Relaxed structures: In2GaAlO6

One point defect at a time was put into In2GaAlO6: O vacancy (next to 1 Ga and 3 In); O vacancy (next to 3 Al); In vacancy. The perfect cell has 30 atoms. Its lattice was held, and the atoms relaxed.

A neutral O vacancy (next to 1 Ga and 3 In) in In2GaAlO6 (P-6m2), 30-atom cell, relaxed in PBEsol (Quantum ESPRESSO):
{"group": "P31m", "cell": {"a": 5.697, "c": 11.961}, "sites": [["Al", "3c", 0, 0.6645, 0.9991], ["Ga", "1a", 0, 0, 0.4872], ["Ga", "2b", "1/3", "2/3", 0.5024], ["In", "3c", 0, 0.3177, 0.7513], ["In", "3c", 0, 0.3356, 0.2433], ["O", "1a", 0, 0, 0.3292], ["O", "2b", "1/3", "2/3", 0.338], ["O", "2b", "1/3", "2/3", 0.6639], ["O", "3c", 0, 0.3239, 0.5051], ["O", "3c", 0, 0.3293, 0.0028], ["O", "3c", 0, 0.6515, 0.8441], ["O", "3c", 0, 0.6647, 0.1575]]}

A neutral O vacancy (next to 3 Al) in In2GaAlO6 (P-6m2), 30-atom cell, relaxed in PBEsol (Quantum ESPRESSO):
{"group": "P-62m", "cell": {"a": 5.697, "c": 11.961}, "sites": [["Al", "3f", 0, 0.3376, 0], ["Ga", "3g", 0, 0.6658, 0.5], ["In", "2e", 0, 0, 0.2487], ["In", "4h", "1/3", "2/3", 0.2446], ["O", "1b", 0, 0, 0.5], ["O", "2c", "1/3", "2/3", 0], ["O", "2d", "1/3", "2/3", 0.5], ["O", "6i", 0, 0.3273, 0.156], ["O", "6i", 0, 0.6649, 0.3347]]}

A neutral In vacancy in In2GaAlO6 (P-6m2), 30-atom cell, spin-polarized, relaxed in PBEsol (Quantum ESPRESSO):
{"group": "P31m", "cell": {"a": 5.697, "c": 11.961}, "sites": [["Al", "3c", 0, 0.3317, 0.9985], ["Ga", "3c", 0, 0.6665, 0.4999], ["In", "1a", 0, 0, 0.7571], ["In", "2b", "1/3", "2/3", 0.2462], ["In", "2b", "1/3", "2/3", 0.7486], ["O", "1a", 0, 0, 0.0002], ["O", "1a", 0, 0, 0.4975], ["O", "2b", "1/3", "2/3", 0.5148], ["O", "2b", "1/3", "2/3", 0.9921], ["O", "3c", 0, 0.3361, 0.8429], ["O", "3c", 0, 0.3778, 0.148], ["O", "3c", 0, 0.6264, 0.3419], ["O", "3c", 0, 0.6736, 0.6674]]}
